Relaxed structures: Mn2Fe2PtNi11

In Mn2Fe2PtNi11, one Fe atom in 4 was replaced by Co or Ru. All runs used one cell of 32 atoms, in which the atoms and the lattice relaxed.

Mn2Fe2PtNi11 (P2/m), spin-polarized, relaxed in PBEsol:
{"group": "P2/m", "cell": {"a": 5.012, "b": 3.532, "c": 10.016, "beta": 90.06}, "sites": [["Fe", "2m", 0.2599, 0, 0.633], ["Mn", "2m", 0.2502, 0, 0.1229], ["Ni", "1b", 0, 0.5, 0], ["Ni", "1e", 0.5, 0.5, 0], ["Ni", "1h", 0.5, 0.5, 0.5], ["Ni", "2m", 0.2502, 0, 0.875], ["Ni", "2m", 0.2575, 0, 0.371], ["Ni", "2n", 0.0024, 0.5, 0.7537], ["Ni", "2n", 0.4975, 0.5, 0.7515], ["Pt", "1f", 0, 0.5, 0.5]]}

Mn2Fe2PtNi11 (P2/m), spin-polarized, relaxed in r2SCAN:
{"group": "P2/m", "cell": {"a": 5.054, "b": 3.563, "c": 10.106, "beta": 90.02}, "sites": [["Fe", "2m", 0.2589, 0, 0.6332], ["Mn", "2m", 0.2506, 0, 0.1227], ["Ni", "1b", 0, 0.5, 0], ["Ni", "1e", 0.5, 0.5, 0], ["Ni", "1h", 0.5, 0.5, 0.5], ["Ni", "2m", 0.25, 0, 0.8744], ["Ni", "2m", 0.2583, 0, 0.3716], ["Ni", "2n", 0.0018, 0.5, 0.7533], ["Ni", "2n", 0.4972, 0.5, 0.7509], ["Pt", "1f", 0, 0.5, 0.5]]}

Co substituting for Fe in Mn2Fe2PtNi11 (P2/m), 1 in 4, spin-polarized, relaxed in PBEsol:
32
Lattice="-5.0092 3.5295 0.0033 5.0092 3.5295 -0.0033 0.0065 -3.5295 -10.0123" pbc="T T T"
Mn -3.749 0 -8.78
Ni -1.247 0 -8.759
Mn 1.26 0 -8.782
Ni 3.764 0 -8.763
Ni -0.007 -1.765 -7.545
Ni -2.487 1.765 -7.522
Ni -0.007 1.765 -7.545
Ni 2.522 1.764 -7.526
Fe -1.287 0 -6.336
Ni 1.292 0 -6.294
Fe -1.304 3.53 -6.336
Ni 1.296 3.53 -6.291
Ni -2.504 1.756 -5
Pt 0.005 1.772 -5.002
Ni 2.505 1.773 -5.003
Pt 0.005 5.287 -5.002
Ni -1.295 0 -3.715
Fe 1.305 0 -3.676
Ni -1.287 3.53 -3.712
Co 1.303 3.53 -3.677
Ni -2.521 1.756 -2.49
Ni 0.018 1.773 -2.469
Ni 2.488 1.774 -2.494
Ni 0.018 5.286 -2.469
Ni -3.756 3.53 -1.251
Ni 1.254 3.53 -1.269
Mn -1.26 3.53 -1.228
Mn 3.764 3.53 -1.231
Ni 0.001 1.767 0
Ni 2.505 1.767 -0.003
Ni 0.001 5.292 0
Ni 2.505 5.292 -0.003

Co substituting for Fe in Mn2Fe2PtNi11 (P2/m), 1 in 4, spin-polarized, relaxed in r2SCAN:
32
Lattice="-5.0524 3.5604 0.0012 5.0524 3.5604 -0.0012 0.0024 -3.5604 -10.0985" pbc="T T T"
Mn -3.783 0 -8.859
Mn 1.27 0 -8.86
Ni -1.261 0 -8.83
Ni 3.794 0 -8.831
Ni -0.006 -1.782 -7.606
Ni -2.51 1.779 -7.582
Ni -0.006 1.782 -7.606
Ni 2.542 1.781 -7.583
Fe -1.296 0 -6.392
Fe -1.316 3.56 -6.392
Ni 1.304 0 -6.343
Ni 1.308 3.56 -6.335
Ni -2.529 1.771 -5.043
Pt 0.001 1.787 -5.045
Ni 2.523 1.789 -5.044
Pt 0.001 5.334 -5.045
Ni -1.314 0 -3.751
Fe 1.309 0 -3.705
Ni -1.301 3.56 -3.75
Co 1.307 3.56 -3.708
Ni -2.544 1.772 -2.519
Ni 0.014 1.789 -2.494
Ni 2.509 1.789 -2.521
Ni 0.014 5.332 -2.494
Ni -3.789 3.56 -1.27
Ni 1.264 3.56 -1.287
Mn -1.273 3.56 -1.238
Mn 3.795 3.56 -1.239
Ni 0.001 1.783 0
Ni 2.527 1.783 -0.002
Ni 0.001 5.338 0
Ni 2.527 5.338 -0.002

Ru substituting for Fe in Mn2Fe2PtNi11 (P2/m), 1 in 4, spin-polarized, relaxed in PBEsol:
32
Lattice="-5.0235 3.5442 -0.0023 5.0235 3.5442 0.0023 -0.0046 -3.5442 -10.0463" pbc="T T T"
Ni -2.515 -1.769 -10.04
Ni -0.003 -1.776 -10.042
Ni -2.515 1.769 -10.04
Ni -0.003 1.776 -10.042
Mn -3.772 0 -8.813
Ni -1.261 0 -8.793
Mn 1.251 0 -8.809
Ni 3.76 0 -8.788
Ni -0.02 -1.77 -7.578
Ni -2.507 1.774 -7.555
Ni -0.02 1.77 -7.578
Ni 2.517 1.771 -7.552
Fe -1.323 0 -6.382
Fe -1.31 3.544 -6.373
Ni 1.289 0 -6.331
Ni 1.278 3.544 -6.319
Pt -0.017 -1.749 -5.043
Pt -0.017 1.749 -5.043
Ni -2.518 1.782 -5.033
Ni 2.505 1.763 -5.031
Ni -1.278 0 -3.722
Fe 1.309 0 -3.684
Ni -1.292 3.544 -3.737
Ru 1.305 3.544 -3.685
Ni -2.51 1.789 -2.483
Ni 0.015 1.763 -2.47
Ni 2.514 1.756 -2.48
Ni 0.015 5.326 -2.47
Ni -3.763 3.544 -1.25
Mn -1.249 3.544 -1.222
Ni 1.261 3.544 -1.235
Mn 3.768 3.544 -1.218

Ru substituting for Fe in Mn2Fe2PtNi11 (P2/m), 1 in 4, spin-polarized, relaxed in r2SCAN:
32
Lattice="-5.0675 3.5779 -0.0052 5.0675 3.5779 0.0052 -0.0103 -3.5779 -10.1361" pbc="T T T"
Ni -2.541 -1.786 -10.131
Ni -0.006 -1.791 -10.131
Ni -2.541 1.786 -10.131
Ni -0.006 1.791 -10.131
Mn -3.809 0 -8.896
Ni -1.277 0 -8.866
Mn 1.26 0 -8.885
Ni 3.79 0 -8.857
Ni -0.023 -1.789 -7.642
Ni -2.533 1.788 -7.617
Ni -0.023 1.789 -7.642
Ni 2.534 1.789 -7.612
Fe -1.339 0 -6.441
Ni 1.301 0 -6.376
Fe -1.322 3.578 -6.43
Ni 1.286 3.578 -6.369
Pt -0.026 -1.764 -5.092
Ni -2.546 1.801 -5.08
Pt -0.026 1.764 -5.092
Ni 2.521 1.777 -5.074
Ni -1.291 0 -3.759
Ni -1.309 3.578 -3.777
Fe 1.312 0 -3.717
Ru 1.315 3.578 -3.711
Ni -2.531 1.808 -2.512
Ni 0.01 1.778 -2.498
Ni 2.536 1.77 -2.507
Ni 0.01 5.378 -2.498
Ni -3.795 3.578 -1.272
Mn -1.258 3.578 -1.234
Ni 1.272 3.578 -1.248
Mn 3.801 3.578 -1.226
